Relaxed structures: La2Rh2Au

One point defect at a time was put into La2Rh2Au: Au-on-Rh antisite; La vacancy; Au vacancy. The perfect cell has 25 atoms. Its lattice was held, and the atoms relaxed.

La2Rh2Au (Cmmm), relaxed in PBEsol:
{"group": "Cmmm", "cell": {"a": 3.927, "b": 14.579, "c": 3.868}, "sites": [["Au", "2c", 0, 0.5, 0.5], ["La", "4i", 0, 0.1318, 0], ["Rh", "4j", 0, 0.3125, 0.5]]}

La2Rh2Au (Cmmm), relaxed in r2SCAN+D3(BJ):
{"group": "Cmmm", "cell": {"a": 3.94, "b": 14.74, "c": 3.889}, "sites": [["Au", "2c", 0, 0.5, 0.5], ["La", "4i", 0, 0.132, 0], ["Rh", "4j", 0, 0.3133, 0.5]]}

A neutral Au-on-Rh antisite in La2Rh2Au (Cmmm), 25-atom cell, relaxed in r2SCAN:
25
Lattice="1.9904 -7.4812 3.8953 1.9904 7.4812 3.8953 -7.9616 0 3.8953" pbc="T T T"
Au -1.967 0.04 1.937
La -3.914 -1.9 3.832
La 1.905 5.545 3.836
La 1.992 -5.493 3.907
La -3.972 2.04 3.895
La -0.009 2.04 3.895
La -0.067 -1.9 3.959
Rh -3.886 -4.798 5.832
Rh -0.018 -4.684 5.842
Au -5.971 -2.954 5.843
Rh 1.998 -2.82 5.777
Au -5.971 -0.051 5.843
Au 1.996 -0.038 5.804
Rh -5.971 2.722 5.843
Rh -1.972 2.798 5.844
Rh 0.021 4.747 5.826
Rh -2.012 -2.734 5.86
Au -2.014 0.04 5.854
Rh 1.896 2.683 5.854
Rh -3.989 4.661 5.909
La 0 -1.981 7.791
La -3.895 -1.936 7.85
La -3.982 1.988 7.778
La 0 2.025 7.791
Au -1.996 -0.038 9.777

A neutral Au-on-Rh antisite in La2Rh2Au (Cmmm), 25-atom cell, relaxed in PBEsol:
25
Lattice="1.9634 -7.2895 3.8679 1.9634 7.2895 3.8679 -7.8535 0 3.8679" pbc="T T T"
Au -1.946 0.029 1.92
La -3.859 -1.829 3.813
La 1.882 5.431 3.807
La 1.964 -5.386 3.868
La -0.068 -1.829 3.922
La -3.916 1.943 3.88
La -0.01 1.943 3.855
Rh 1.97 -2.772 5.726
Rh -3.851 -4.626 5.796
Rh -0.022 -4.534 5.795
Au -5.89 -2.844 5.802
Rh -1.983 -2.713 5.824
Au -5.89 -0.04 5.802
Au -1.98 0.029 5.815
Au 1.951 -0.031 5.766
Rh -5.89 2.685 5.802
Rh 1.888 2.664 5.808
Rh -1.942 2.755 5.808
Rh 0.019 4.576 5.78
Rh -3.933 4.518 5.878
La 0 -1.903 7.736
La -3.927 1.903 7.735
La 0 1.921 7.736
La -3.845 -1.859 7.797
Au -1.951 -0.031 9.705

A neutral La vacancy in La2Rh2Au (Cmmm), 25-atom cell, relaxed in r2SCAN:
24
Lattice="1.9904 -7.4812 3.8953 1.9904 7.4812 3.8953 -7.9616 0 3.8953" pbc="T T T"
Au -1.99 -0.005 1.948
La -4.044 -2.172 3.856
La -0.025 -2.116 3.914
La 0.033 2.018 3.886
La -4.015 2.058 3.97
Rh 0 -4.727 5.843
Rh 2.055 -2.74 5.815
Au -6.074 0.023 5.808
Au -1.889 0.014 5.753
Rh -5.995 2.782 5.824
Rh -2.019 2.771 5.779
Rh -4.039 4.737 5.8
Rh 0 4.726 5.843
Rh -3.957 -4.699 5.862
Rh -5.913 -2.744 5.885
Rh -2.055 -2.74 5.87
Au 1.889 0.014 5.933
Rh 2.019 2.771 5.907
La -5.937 -5.423 7.716
La 0.025 -2.116 7.772
La -3.981 -1.757 7.791
La -0.033 2.018 7.8
La -5.908 5.31 7.83
Au -1.888 0.023 9.773

A neutral La vacancy in La2Rh2Au (Cmmm), 25-atom cell, relaxed in PBEsol:
24
Lattice="1.9634 -7.2895 3.8679 1.9634 7.2895 3.8679 -7.8535 0 3.8679" pbc="T T T"
Au -1.963 -0.002 1.934
La -3.979 -2.078 3.836
La -0.015 -2.045 3.88
La -3.959 1.982 3.922
La 0.043 1.957 3.864
Au -1.854 0.009 5.703
Rh -3.936 -4.572 5.812
Rh 0 -4.579 5.802
Rh -5.841 -2.696 5.843
Rh -2.032 -2.697 5.827
Rh 2.033 -2.697 5.777
Au -5.99 0.018 5.762
Rh -5.881 2.717 5.792
Rh -2.008 2.711 5.76
Rh 2.008 2.711 5.844
Rh -3.976 4.593 5.761
Rh 0 4.581 5.802
Au 1.854 0.009 5.901
La -5.858 -5.308 7.682
La 0.015 -2.045 7.724
La -3.927 -1.677 7.736
La -0.043 1.957 7.74
La -5.837 5.211 7.768
Au -1.863 0.018 9.709

A neutral Au vacancy in La2Rh2Au (Cmmm), 25-atom cell, relaxed in r2SCAN:
{"group": "C2/m", "cell": {"a": 8.749, "b": 14.962, "c": 8.863, "beta": 91.0}, "sites": [["Au", "4i", 0.1022, 0.5, 0.3071], ["Au", "4i", 0.1973, 0, 0.1101], ["La", "4g", 0, 0.3645, 0], ["La", "8j", 0.1019, 0.1381, 0.802], ["La", "8j", 0.2023, 0.3628, 0.5989], ["Rh", "4h", 0, 0.2001, 0.5], ["Rh", "8j", 0.1045, 0.3188, 0.2903], ["Rh", "8j", 0.1993, 0.181, 0.0973]]}

A neutral Au vacancy in La2Rh2Au (Cmmm), 25-atom cell, relaxed in PBEsol:
{"group": "C2/m", "cell": {"a": 8.675, "b": 14.579, "c": 8.754, "beta": 90.69}, "sites": [["Au", "4i", 0.1005, 0.5, 0.3011], ["Au", "4i", 0.199, 0, 0.1033], ["La", "4g", 0, 0.3668, 0], ["La", "8j", 0.1011, 0.1351, 0.8008], ["La", "8j", 0.2002, 0.3653, 0.5987], ["Rh", "4h", 0, 0.1909, 0.5], ["Rh", "8j", 0.1013, 0.315, 0.297], ["Rh", "8j", 0.1992, 0.1846, 0.0982]]}

A neutral Au vacancy in La2Rh2Au (Cmmm), 25-atom cell, relaxed in r2SCAN+D3(BJ):
{"group": "C2/m", "cell": {"a": 8.719, "b": 14.74, "c": 8.787, "beta": 90.6}, "sites": [["Au", "4i", 0.1016, 0.5, 0.3047], ["Au", "4i", 0.1976, 0, 0.1079], ["La", "4g", 0, 0.3658, 0], ["La", "8j", 0.1016, 0.1357, 0.8007], ["La", "8j", 0.2018, 0.3645, 0.5986], ["Rh", "4h", 0, 0.1932, 0.5], ["Rh", "8j", 0.1021, 0.3168, 0.2937], ["Rh", "8j", 0.1995, 0.1823, 0.0968]]}
